Relaxed structures: Pb2FeCoO6

Hydrostatic pressure was applied to Pb2FeCoO6. The atoms and the lattice relaxed at each pressure.

Pb2FeCoO6 (Fm-3m), at 4 GPa, spin-polarized, relaxed in LDA (VASP):
{"group": "Fm-3m", "cell": {"a": 7.459}, "sites": [["Co", "4b", 0, 0, 0.5], ["Fe", "4a", 0, 0, 0], ["O", "24e", 0, 0, 0.2501], ["Pb", "8c", 0.25, 0.25, 0.25]]}

Pb2FeCoO6 (Fm-3m), at 8 GPa, spin-polarized, relaxed in LDA (VASP):
{"group": "Fm-3m", "cell": {"a": 7.416}, "sites": [["Co", "4b", 0, 0, 0.5], ["Fe", "4a", 0, 0, 0], ["O", "24e", 0, 0, 0.2502], ["Pb", "8c", 0.25, 0.25, 0.25]]}

Pb2FeCoO6 (Fm-3m), at 12 GPa, spin-polarized, relaxed in LDA (VASP):
{"group": "Fm-3m", "cell": {"a": 7.375}, "sites": [["Co", "4b", 0, 0, 0.5], ["Fe", "4a", 0, 0, 0], ["O", "24e", 0, 0, 0.2503], ["Pb", "8c", 0.25, 0.25, 0.25]]}
